Relaxed structures: ScPb2TaO6

In ScPb2TaO6, one Pb atom in 6 was replaced by Li or Bi. All runs used one cell of 30 atoms, in which the atoms and the lattice relaxed.

Bi substituting for Pb in ScPb2TaO6 (Amm2), 1 in 6, relaxed in PBEsol:
30
Lattice="5.7212 -0.0166 0 -0.0226 8.2024 0 -2.8606 0.0083 8.6204" pbc="T T T"
Ta 2.831 0.05 0
O 3.036 1.924 0
Bi 5.623 2.61 0
Sc 2.835 4.165 0
O 2.969 6.204 0
Pb 5.455 6.323 0
O 1.453 -0.003 1.421
O 1.371 3.758 1.356
O 4.361 3.891 1.393
O 4.317 8.115 1.444
Pb 2.695 2.318 2.799
O 0.169 6.196 2.782
Ta -0.017 0.032 2.862
Sc 0.007 4.145 2.919
O 0.11 1.926 3.022
Pb 2.606 6.214 2.961
O 1.735 4.135 4.052
O -1.393 8.018 4.312
O 1.468 8.009 4.308
O -1.126 4.143 4.569
O 2.97 1.918 5.598
Sc 2.867 4.137 5.701
Pb -0.254 6.222 5.659
Ta 2.843 0.024 5.759
Pb -0.166 2.326 5.821
O 3.03 6.188 5.839
O -1.407 0.005 7.199
O 1.501 3.9 7.228
O 1.456 8.124 7.177
O -1.49 3.767 7.265
